Relaxed structures: Zr2Ir

Films of Zr2Ir with (101) faces were cut to different thicknesses. Each has the bulk's composition, and bare surfaces. The in-plane lattice was held at the bulk's, and all atoms relaxed.

The (101) surface of Zr2Ir (I4/mcm), 4.3 Å film, relaxed in PBEsol (VASP):
6
Lattice="5.3748 -0.0019 0 -1.4864 5.1652 0 0 0 15.8141" pbc="T T F"
Zr 0.505 2.27 6.586
Ir -0.877 4.791 6.968
Zr 3.346 0.111 7.181
Zr 3.512 2.816 8.633
Ir 0.874 3.303 8.847
Zr 0.979 0.659 9.228

The (101) surface of Zr2Ir (I4/mcm), 6.4 Å film, relaxed in PBEsol (VASP):
9
Lattice="5.3748 -0.0019 0 -1.4864 5.1652 0 0 0 17.9397" pbc="T T F"
Zr 0.492 2.262 6.603
Ir -0.812 4.807 6.924
Zr 3.354 0.067 7.169
Zr 3.412 2.842 8.633
Ir 0.725 3.467 8.97
Zr 0.869 0.711 9.307
Zr 2.106 5.052 10.77
Ir 2.438 2.359 11.016
Zr -0.368 2.91 11.336

The (101) surface of Zr2Ir (I4/mcm), 8.5 Å film, relaxed in PBEsol (VASP):
12
Lattice="5.3748 -0.0019 0 -1.4864 5.1652 0 0 0 20.0653" pbc="T T F"
Zr 0.463 2.216 6.555
Ir -0.848 4.766 6.934
Zr 3.321 0.079 7.194
Zr 3.437 2.826 8.644
Ir 0.809 3.391 8.864
Zr 0.873 0.712 9.312
Zr 2.094 5.145 10.753
Ir 2.158 2.466 11.201
Zr -0.47 3.031 11.421
Zr 1.132 0.613 12.871
Ir 3.815 1.091 13.131
Zr 2.504 3.641 13.51

The (101) surface of Zr2Ir (I4/mcm), 10.6 Å film, relaxed in PBEsol (VASP):
15
Lattice="5.3748 -0.0019 0 -1.4864 5.1652 0 0 0 22.1909" pbc="T T F"
Zr 0.498 2.213 6.578
Ir -0.807 4.763 6.926
Zr 3.364 0.084 7.218
Zr 3.461 2.845 8.654
Ir 0.829 3.396 8.877
Zr 0.871 0.697 9.323
Zr 2.128 5.147 10.741
Ir 2.243 2.393 11.095
Zr -0.452 3.044 11.45
Zr 0.993 0.605 12.868
Ir 3.599 1.31 13.314
Zr 2.342 3.688 13.537
Zr -0.285 2.832 14.973
Ir -0.01 0.117 15.265
Zr 2.553 0.666 15.613
